VCr2N3 (P-3m1)

The starting structure is that of CrN (Fm-3m), with 1/3 of the Cr replaced by V in one ordered arrangement.

Structure relaxed by PBEsol in the program VASP. Relaxed separately: the machine-learned potential PET-OMat-S.

Computing times, on virtual CPUs of a shared server
Method | k-points | One run
PBEsol (VASP) | 14×14×5 | 4.1 min on 2 CPUs
PET-OMat-S | n/a | under 1 s on 1 CPU
One run is the wall time to compute the 6-atom cell from scratch, at fixed geometry with those k-points, plus any analysis of its bands, orbitals and charges, which differs between methods.

A machine-learned potential finds that this structure, once disturbed, distorts and gains at least 10 meV per atom. The spins were started parallel, and another order may lie lower.

data_VCr2N3
_symmetry_space_group_name_H-M 'P-3m1'
_symmetry_Int_Tables_number 164
_cell_length_a 2.935
_cell_length_b 2.935
_cell_length_c 6.855
_cell_angle_alpha 90
_cell_angle_beta 90
_cell_angle_gamma 120
loop_
_atom_site_label
_atom_site_fract_x
_atom_site_fract_y
_atom_site_fract_z
N1 0.3333 0.6667 0.1687
N2 0 0 0.5
V1 0 0 0
Cr1 0.6667 0.3333 0.3233

Property | Method and value
Formation energy (eV/atom) | PET-OMat-S gives −0.639
Volume per atom (Å³) | PET-OMat-S gives 8.75
Bulk modulus (GPa) | PET-OMat-S gives 282

At 0 K, PET-OMat-S finds it unstable, with imaginary vibration in a supercell of 24 atoms (down to 156i cm⁻¹).